Relaxed structures: LaN

A uniaxial stress strained LaN along [001]. Positive strain is tensile. The atoms and the rest of the lattice relaxed, so that the only stress is the imposed one.

LaN (Fm-3m), -2.4% uniaxial strain along [001], relaxed in PBEsol (VASP):
{"group": "I4/mmm", "cell": {"a": 3.738, "c": 5.122}, "sites": [["La", "2a", 0, 0, 0], ["N", "2b", 0, 0, 0.5]]}

LaN (Fm-3m), -1.2% uniaxial strain along [001], relaxed in PBEsol (VASP):
{"group": "I4/mmm", "cell": {"a": 3.724, "c": 5.185}, "sites": [["La", "2a", 0, 0, 0], ["N", "2b", 0, 0, 0.5]]}

LaN (Fm-3m), +1.2% uniaxial strain along [001], relaxed in PBEsol (VASP):
{"group": "I4/mmm", "cell": {"a": 3.699, "c": 5.311}, "sites": [["La", "2a", 0, 0, 0], ["N", "2b", 0, 0, 0.5]]}

LaN (Fm-3m), +2.4% uniaxial strain along [001], relaxed in PBEsol (VASP):
{"group": "I4/mmm", "cell": {"a": 3.688, "c": 5.374}, "sites": [["La", "2a", 0, 0, 0], ["N", "2b", 0, 0, 0.5]]}

LaN (Fm-3m), +2.4% uniaxial strain along [001], other dimensions held, relaxed in PBEsol (VASP):
{"group": "I4/mmm", "cell": {"a": 3.711, "c": 5.374}, "sites": [["La", "2a", 0, 0, 0], ["N", "2b", 0, 0, 0.5]]}
